Tetragonal Fe2CoNi from first principles

The starting structure is that of Fe (Fm-3m), with 1/4 of the Fe replaced by Ni and 1/4 of the Fe replaced by Co in one ordered arrangement.

How was it computed?
The geometry is from PBEsol (Quantum ESPRESSO, 45 Ry cutoff) under symmetry constraints. Values from the machine-learned potential MACE-MPA-0 follow a separate relaxation.

Computing times, on virtual CPUs of a shared server
Method | k-points | One run
PBEsol (Quantum ESPRESSO) | 14×14×14 | 7.4 min on 8 CPUs
MACE-MPA-0 | n/a | under 1 s on 1 CPU
One run is the wall time to compute the 4-atom cell from scratch, at fixed geometry with those k-points, plus any analysis of its bands, orbitals and charges, which differs between methods.

The density of states is a broadened average over interpolated bands, and can be 20% or more from the value at the Fermi level itself. The Fermi velocity is from interpolated bands, which at times puts it 10 to 20% too low. The spins were started parallel, and another order may lie lower.

Where are the atoms?
The crystal is tetragonal (I-4m2). Its primitive cell in fractional coordinates:
a, b, c = 4.361, 4.361, 4.361 Å; α, β, γ = 133.13°, 133.13°, 68.45°
Fe 0.5 0.5 0
Fe 0.75 0.25 0.5
Co 0 0 0
Ni 0.25 0.75 0.5

What is known of its stability?
At 0 K, MACE-MPA-0 finds no imaginary vibration in a supercell of 32 atoms.

What does the calculation predict?
Property | PBEsol | MACE-MPA-0
Formation energy (eV/atom) | 0.011 | 0.016
Spin moment per atom (μB) | 1.85 | n/a
Volume per atom (Å³) | 10.85 | 11.48
Bulk modulus (GPa) | n/a | 169
Density of states at E_F (states/eV per atom) | 0.82 | n/a
Mean Fermi velocity (10⁵ m/s) | 3.0 | n/a

It has no band gap in PBEsol, and the states at the Fermi level are mainly Fe d and Co d.